Monoclinic Ru2Sb2TeS from first principles

The starting structure is that of RuSbS (P2_1/c), with half of the S replaced by Te in one ordered arrangement.

Method
We optimised the atoms and lattice with plane-wave PBE in VASP, keeping the symmetry. For comparison we relaxed it with the machine-learned potential PET-OMat-S.

Computing times, on virtual CPUs of a shared server
Method | k-points | One run
PBE (VASP) | 4×4×4 | 3.1 min on 2 CPUs
PET-OMat-S | n/a | under 1 s on 1 CPU
One run is the wall time to compute the 12-atom cell from scratch, at fixed geometry with those k-points, plus any analysis of its bands, orbitals and charges, which differs between methods.

Spin-orbit coupling is left out of the properties listed below, though the crystal holds Te. The formation energy's elemental references include the S8 molecule.

Structure
The crystal is monoclinic (P21). Its primitive cell in POSCAR format:
Ru2Sb2TeS
1.0
6.4799 0 -0.0896
0 6.4164 0
-2.4799 0 6.0333
S Ru Sb Te
2 4 4 2
Direct
0.3512 0.6303 0.9287
0.6488 0.1303 0.0713
0.2946 0.9924 0.0395
0.7054 0.4924 0.9605
0.7195 0.005 0.4381
0.2805 0.505 0.5619
0.1459 0.3671 0.1233
0.8541 0.8671 0.8767
0.8593 0.641 0.3682
0.1407 0.141 0.6318
0.6512 0.3642 0.569
0.3488 0.8642 0.431

Stability
At 0 K, PBE finds no imaginary vibration at the zone centre.

Properties
Property | PBE | PET-OMat-S
Band gap (eV) | 0.70 | n/a
Formation energy (eV/atom) | −0.319 | −0.332
Volume per atom (Å³) | 20.79 | 20.75
Bulk modulus (GPa) | 117 | 117
Shear modulus (GPa) | 75 | 74
Debye temperature from elasticity (K) | 366 | 364
Highest TO phonon at Γ (cm⁻¹) | 335 | 348

In PBE the gap is indirect; the valence edge is mainly Ru d; the conduction edge is mainly Ru d.